Crystal record: KBO2 (Fd-3m)

This crystal was built from KAlO2 (Fd-3m) by replacing Al by B.

PBEsol: plane-wave DFT (GPAW), gave the structure
PET-OMat-S: machine-learned potential, relaxed for itself

Computing times, on virtual CPUs of a shared server
Method | k-points | One run
PBEsol (GPAW) | 9×9×9 | 1.8 min on 2 CPUs
PET-OMat-S | n/a | under 1 s on 1 CPU
One run is the wall time to compute the 8-atom cell from scratch, at fixed geometry with those k-points, plus any analysis of its bands, orbitals and charges, which differs between methods.

The crystal is cubic, Fd-3m (No. 227, origin choice 1), with a = 6.860 Å. Its sites are O 16c (0.125, 0.125, 0.125); B 8a (0, 0, 0); K 8b (0, 0, 1/2).

Band gap (eV): PBEsol gives 5.80
Formation energy (eV/atom): PBEsol gives −2.139
Volume per atom (Å³): PBEsol gives 10.09, PET-OMat-S gives 10.41
Bulk modulus (GPa): PET-OMat-S gives 149

In PBEsol the gap is nearly direct; the valence edge is mainly O p; the conduction edge is mainly K s and O s.

At 0 K, PET-OMat-S finds it unstable, with imaginary vibration at the zone centre (down to 133i cm⁻¹).